Relaxed structures: MnCrGa2

Films of MnCrGa2 with (110) faces were cut to different thicknesses. Each has the bulk's composition, and bare surfaces. The in-plane lattice was held at the bulk's, and all atoms relaxed.

The (110) surface of MnCrGa2 (Fm-3m), 6.2 Å film, spin-polarized, relaxed in LDA (GPAW):
12
Lattice="4.1277 0 0 0 5.8374 0 0 0 17.1178" pbc="T T F"
Ga 0 1.439 6.286
Ga 0 4.398 6.286
Cr 2.064 2.919 6.533
Mn 2.064 0 6.578
Cr 0 0 8.559
Ga 2.064 1.482 8.559
Mn 0 2.919 8.559
Ga 2.064 4.356 8.559
Mn 2.064 0 10.54
Cr 2.064 2.919 10.584
Ga 0 1.439 10.831
Ga 0 4.398 10.831

The (110) surface of MnCrGa2 (Fm-3m), 8.2 Å film, spin-polarized, relaxed in LDA (GPAW):
16
Lattice="4.1277 0 0 0 5.8374 0 0 0 19.1767" pbc="T T F"
Ga 0 1.447 6.248
Ga 0 4.39 6.248
Mn 2.064 0 6.57
Cr 2.064 2.919 6.562
Cr 0 0 8.5
Mn 0 2.919 8.508
Ga 2.064 1.47 8.591
Ga 2.064 4.368 8.591
Ga 0 1.449 10.585
Ga 0 4.388 10.585
Mn 2.064 0 10.669
Cr 2.064 2.919 10.677
Cr 0 0 12.614
Mn 0 2.919 12.606
Ga 2.064 1.471 12.929
Ga 2.064 4.366 12.929
